Orthorhombic TaVNi8 from first principles

This crystal was derived from VNi4 (Immm) by making a 1 + 1 superlattice of V and W (010) planes, then replacing W by Ta.

We optimised the atoms and lattice with plane-wave r2SCAN in VASP, keeping the symmetry. For comparison we relaxed it with PBEsol (VASP) and the machine-learned potential SevenNet-l3i5.

Computing times, on virtual CPUs of a shared Intel Xeon server
Method | k-points | One run
r2SCAN (VASP) | 12×9×3 | not given
r2SCAN (GPAW) | 12×9×3 | 9.1 min on 8 CPUs
PBEsol (VASP) | 12×9×3 | not given
SevenNet-l3i5 | n/a | 1.1 s on 1 CPU
One run is the wall time to compute the 10-atom cell from scratch, at fixed geometry with those k-points, plus any analysis of its bands, orbitals and charges, which differs between methods.

The properties listed below are for a state with no moment on Ni. The density of states is a broadened average over interpolated bands, and can be 20% or more from the value at the Fermi level itself.

Property | Method and value
Formation energy (eV/atom) | r2SCAN gives −0.067, PBEsol gives −0.120, SevenNet-l3i5 gives −0.142
Volume per atom (Å³) | r2SCAN gives 11.40, PBEsol gives 11.27, SevenNet-l3i5 gives 11.74
Bulk modulus (GPa) | SevenNet-l3i5 gives 198
Density of states at E_F (states/eV per atom) | r2SCAN gives 1.39, PBEsol gives 1.45

It has no band gap in r2SCAN, and the states at the Fermi level are mainly Ni d.

At 0 K, SevenNet-l3i5 finds no imaginary vibration in a supercell of 80 atoms.

The crystal is orthorhombic (Pmmm). Its primitive cell in POSCAR format:
TaVNi8
1.0
0 2.568 0
0 0 3.503
12.6759 0 0
Ta V Ni
1 1 8
Direct
0 0 0
0.5 0.5 0.5
0 0 0.2085
0.5 0.5 0.6945
0 0 0.7915
0.5 0.5 0.3055
0 0 0.4022
0.5 0.5 0.8866
0 0 0.5978
0.5 0.5 0.1134